Relaxed structures: Hf2SSe2Te

The amount of I in Hf2SSe2Te was varied, by putting it in place of one Se atom (site 2 of 2) in cells of 54, 24 and 12 atoms. In each cell the atoms and the lattice relaxed.

Hf2SSe2Te (P3m1), relaxed in PBE+D3(BJ) (our DFT code):
{"group": "P3m1", "cell": {"a": 3.711, "c": 12.383}, "sites": [["Hf", "1c", "2/3", "1/3", 0.0029], ["Hf", "1c", "2/3", "1/3", 0.5131], ["S", "1a", 0, 0, 0.1152], ["Se", "1a", 0, 0, 0.638], ["Se", "1b", "1/3", "2/3", 0.8727], ["Te", "1b", "1/3", "2/3", 0.358]]}

Hf2SSe2Te (P3m1), relaxed in LDA (SIESTA):
{"group": "P3m1", "cell": {"a": 3.661, "c": 12.063}, "sites": [["Hf", "1c", "2/3", "1/3", 0.003], ["Hf", "1c", "2/3", "1/3", 0.5136], ["S", "1a", 0, 0, 0.1169], ["Se", "1a", 0, 0, 0.6401], ["Se", "1b", "1/3", "2/3", 0.8707], ["Te", "1b", "1/3", "2/3", 0.3557]]}

I substituting for Se (site 2 of 2) in Hf2SSe2Te (P3m1), 5.56% I, relaxed in r2SCAN+D3(BJ) (our DFT code):
{"group": "R3m", "cell": {"a": 11.305, "c": 38.036}, "sites": [["Hf", "9b", 0.2162, 0.4324, 0.3871], ["Hf", "9b", 0.2215, 0.1108, 0.8874], ["Hf", "9b", 0.2217, 0.1109, 0.052], ["Hf", "9b", 0.2219, 0.4437, 0.2207], ["Hf", "9b", 0.2221, 0.111, 0.2211], ["Hf", "9b", 0.2221, 0.4442, 0.0516], ["I", "3a", 0, 0, 0.6718], ["S", "3a", 0, 0, 0.1856], ["S", "3a", 0, 0, 0.5187], ["S", "3a", 0, 0, 0.8517], ["S", "18c", 0.0005, 0.3335, 0.8519], ["Se", "3a", 0, 0, 0.0121], ["Se", "3a", 0, 0, 0.3454], ["Se", "9b", 0.11, 0.555, 0.2619], ["Se", "9b", 0.1106, 0.5553, 0.9291], ["Se", "9b", 0.1109, 0.2218, 0.929], ["Se", "18c", 0.0004, 0.3336, 0.0122], ["Te", "9b", 0.1091, 0.2183, 0.4352], ["Te", "9b", 0.1104, 0.2207, 0.7672], ["Te", "9b", 0.1111, 0.5555, 0.7677]]}

I substituting for Se (site 2 of 2) in Hf2SSe2Te (P3m1), 5.56% I, relaxed in PBE+D3(BJ) (our DFT code):
{"group": "R3m", "cell": {"a": 11.166, "c": 37.293}, "sites": [["Hf", "9b", 0.2167, 0.4334, 0.3871], ["Hf", "9b", 0.2214, 0.1107, 0.8872], ["Hf", "9b", 0.2218, 0.4436, 0.2205], ["Hf", "9b", 0.222, 0.111, 0.3851], ["Hf", "9b", 0.222, 0.111, 0.0518], ["Hf", "9b", 0.222, 0.111, 0.221], ["I", "3a", 0, 0, 0.6708], ["S", "3a", 0, 0, 0.1839], ["S", "3a", 0, 0, 0.5171], ["S", "3a", 0, 0, 0.8498], ["S", "18c", 0.0006, 0.3336, 0.8502], ["Se", "3a", 0, 0, 0.0102], ["Se", "3a", 0, 0, 0.3436], ["Se", "9b", 0.1095, 0.5548, 0.2635], ["Se", "9b", 0.1106, 0.5553, 0.9308], ["Se", "9b", 0.1108, 0.2216, 0.9306], ["Se", "18c", 0, 0.3327, 0.3438], ["Te", "9b", 0.1092, 0.2183, 0.4373], ["Te", "9b", 0.1107, 0.2215, 0.7694], ["Te", "9b", 0.1109, 0.2218, 0.1029]]}

I substituting for Se (site 2 of 2) in Hf2SSe2Te (P3m1), 12.5% I, relaxed in r2SCAN+D3(BJ) (our DFT code):
{"group": "P3m1", "cell": {"a": 7.542, "c": 12.767}, "sites": [["Hf", "1b", "1/3", "2/3", 0.0077], ["Hf", "1b", "1/3", "2/3", 0.508], ["Hf", "3d", 0.3335, 0.1668, 0.0055], ["Hf", "3d", 0.3464, 0.1732, 0.504], ["I", "1a", 0, 0, 0.651], ["S", "1a", 0, 0, 0.1111], ["S", "3d", 0.5004, 0.0009, 0.1123], ["Se", "1c", "2/3", "1/3", 0.8819], ["Se", "3d", 0.1678, 0.3356, 0.8831], ["Se", "3d", 0.5005, 0.001, 0.6266], ["Te", "1c", "2/3", "1/3", 0.356], ["Te", "3d", 0.1656, 0.3313, 0.3633]]}

I substituting for Se (site 2 of 2) in Hf2SSe2Te (P3m1), 12.5% I, relaxed in PBE+D3(BJ) (our DFT code):
{"group": "P3m1", "cell": {"a": 7.452, "c": 12.506}, "sites": [["Hf", "1b", "1/3", "2/3", 0.0088], ["Hf", "1b", "1/3", "2/3", 0.5083], ["Hf", "3d", 0.3335, 0.1667, 0.0058], ["Hf", "3d", 0.3456, 0.1728, 0.5041], ["I", "1a", 0, 0, 0.6544], ["S", "1a", 0, 0, 0.1162], ["S", "3d", 0.5007, 0.0013, 0.1176], ["Se", "1c", "2/3", "1/3", 0.8767], ["Se", "3d", 0.1682, 0.3365, 0.8783], ["Se", "3d", 0.5005, 0.001, 0.632], ["Te", "1c", "2/3", "1/3", 0.3505], ["Te", "3d", 0.1658, 0.3317, 0.3571]]}

I substituting for Se (site 2 of 2) in Hf2SSe2Te (P3m1), 25% I, relaxed in r2SCAN+D3(BJ) (our DFT code):
12
Lattice="3.774 0 0 -1.887 3.2684 0 0 0 25.585" pbc="T T T"
S 1.887 1.089 1.331
Te 0 0 4.461
Hf 0 2.179 6.239
I 1.887 1.089 8.191
Se 0 0 11.394
Hf 0 2.179 12.981
S 1.887 1.089 14.324
Te 0 0 17.534
Hf 0 2.179 19.401
Se 1.887 1.089 20.902
Se 0 0 23.991
Hf 0 2.179 25.556

I substituting for Se (site 2 of 2) in Hf2SSe2Te (P3m1), 25% I, relaxed in PBE+D3(BJ) (our DFT code):
12
Lattice="3.729 0 0 -1.8645 3.2294 0 0 0 25.1034" pbc="T T T"
S 1.865 1.076 1.377
Te 0 0 4.294
Hf 0 2.153 6.109
I 1.865 1.076 8.078
Se 0 0 11.123
Hf 0 2.153 12.744
S 1.865 1.076 14.12
Te 0 0 17.131
Hf 0 2.153 19.041
Se 1.865 1.076 20.579
Se 0 0 23.487
Hf 0 2.153 25.087

I substituting for Se (site 2 of 2) in Hf2SSe2Te (P3m1), 25% I, relaxed in r2SCAN+D3(BJ)-ATM (our DFT code):
12
Lattice="3.7796 0 0 -1.8898 3.2732 0 0 0 25.7489" pbc="T T T"
S 1.89 1.091 1.33
Te 0 0 4.502
Hf 0 2.182 6.279
I 1.89 1.091 8.232
Se 0 0 11.475
Hf 0 2.182 13.061
S 1.89 1.091 14.402
Te 0 0 17.658
Hf 0 2.182 19.525
Se 1.89 1.091 21.025
Se 0 0 24.157
Hf 0 2.182 25.721

I substituting for Se (site 2 of 2) in Hf2SSe2Te (P3m1), 25% I, relaxed in LDA (SIESTA):
12
Lattice="3.677 0 0 -1.8385 3.1844 0 0 0 24.465" pbc="T T T"
S 1.839 1.061 1.36
Te 0 0 4.158
Hf 0 2.123 5.961
I 1.839 1.061 7.903
Se 0 0 10.816
Hf 0 2.123 12.421
S 1.839 1.061 13.781
Te 0 0 16.666
Hf 0 2.123 18.562
Se 1.839 1.061 20.082
Se 0 0 22.865
Hf 0 2.123 24.447
